Monoclinic PtPd3Ag2 from first principles

The starting structure is a calculated one from the Alexandria database (agm005581692).

r2SCAN: meta-GGA DFT (our DFT code), gave the structure
HSE06: hybrid DFT (our DFT code), at the r2SCAN geometry
PBEsol: plane-wave DFT (our DFT code), relaxed for itself
PET-OMat-S: machine-learned potential, relaxed for itself

Computing times, on virtual CPUs of a shared AMD EPYC server
Method | k-points | One run
r2SCAN (our DFT code) | 4×13×4 | 2.6 min on 1 CPU
r2SCAN (VASP) | 4×13×4 | not given
PBEsol (our DFT code) | 4×13×4 | 91 s on 1 CPU
r2SCAN+SOC (our DFT code) | 4×13×4 | 2.3 min on 6 CPUs
HSE06 (our DFT code) | 4×12×4 | 2.1 min on 8 CPUs
PET-OMat-S | n/a | under 1 s on 1 CPU
One run is the wall time to compute the 12-atom cell from scratch, at fixed geometry with those k-points, plus any analysis of its bands, orbitals and charges, which differs between methods.

HSE06 tends to make a metal's bands too wide and its moments too large, so a GGA is often nearer to measurement. The density of states is a broadened average over interpolated bands, and can be 20% or more from the value at the Fermi level itself.

{"space_group": "P21/m (No. 11)", "abc_angstrom": [8.019, 2.775, 8.445], "angles": [90, 90.85, 90], "sites": [["Pd", "2e", 0.1187, 0.75, 0.4129], ["Pd", "2e", 0.6216, 0.75, 0.0857], ["Pd", "2e", 0.3747, 0.25, 0.2503], ["Ag", "2e", 0.1281, 0.75, 0.0832], ["Ag", "2e", 0.3731, 0.25, 0.5805], ["Pt", "2e", 0.8716, 0.25, 0.25]]}

Property | r2SCAN | HSE06 | PBEsol | PET-OMat-S
Formation energy (eV/atom) | −0.039 | n/a | −0.014 | −0.036
Volume per atom (Å³) | 15.66 | n/a | 15.24 | 16.06
Bulk modulus (GPa) | n/a | n/a | 185 | 146
Density of states within 0.4 eV of E_F (states/eV per atom) | 0.91 | 0.63 | 0.99 | n/a
Shear modulus (GPa) | n/a | n/a | 60 | 47
Debye temperature from elasticity (K) | n/a | n/a | 286 | 257
Highest phonon at Γ (cm⁻¹) | n/a | n/a | 212 | 193

It has no band gap in r2SCAN, and the states at the Fermi level are mainly Pd d and Pt d. It has none in HSE06 either.

At 0 K, PBEsol finds no imaginary vibration at the zone centre.